Relaxed structures: AuGa2

Superlattices of AuGa2 and AuAl2 were built with (111) interfaces. Each has n planes of Ga and then n of Al, and n was varied. Each stands free: its atoms and lattice relaxed, so the two kinds of layer share one in-plane lattice. The two pure crystals are given unstrained, in the same structure.

AuGa2 (Fm-3m), relaxed in PBE+D3(BJ) (VASP):
{"group": "Fm-3m", "cell": {"a": 6.116}, "sites": [["Au", "4a", 0, 0, 0], ["Ga", "8c", 0.25, 0.25, 0.25]]}

AuAlGa (F-43m), 1 + 1 superlattice, relaxed in PBEsol (our DFT code):
{"group": "F-43m", "cell": {"a": 6.022}, "sites": [["Al", "4c", 0.25, 0.25, 0.25], ["Au", "4a", 0, 0, 0], ["Ga", "4d", 0.25, 0.25, 0.75]]}

AuAlGa (F-43m), 1 + 1 superlattice, relaxed in PBE+D3(BJ) (VASP):
{"group": "F-43m", "cell": {"a": 6.028}, "sites": [["Al", "4d", 0.25, 0.25, 0.75], ["Au", "4a", 0, 0, 0], ["Ga", "4c", 0.25, 0.25, 0.25]]}

AuAlGa (F-43m), 1 + 1 superlattice, relaxed in r2SCAN (our DFT code):
{"group": "F-43m", "cell": {"a": 6.031}, "sites": [["Al", "4d", 0.25, 0.25, 0.75], ["Au", "4a", 0, 0, 0], ["Ga", "4c", 0.25, 0.25, 0.25]]}

AuAlGa (R-3m), 2 + 2 superlattice, relaxed in PBEsol (our DFT code):
{"group": "R-3m", "cell": {"a": 4.257, "c": 20.941}, "sites": [["Al", "6c", 0, 0, 0.1255], ["Au", "3a", 0, 0, 0], ["Au", "3b", 0, 0, 0.5], ["Ga", "6c", 0, 0, 0.3759]]}

AuAlGa (R-3m), 2 + 2 superlattice, relaxed in r2SCAN (our DFT code):
{"group": "R-3m", "cell": {"a": 4.262, "c": 20.987}, "sites": [["Al", "6c", 0, 0, 0.1255], ["Au", "3a", 0, 0, 0], ["Au", "3b", 0, 0, 0.5], ["Ga", "6c", 0, 0, 0.3762]]}
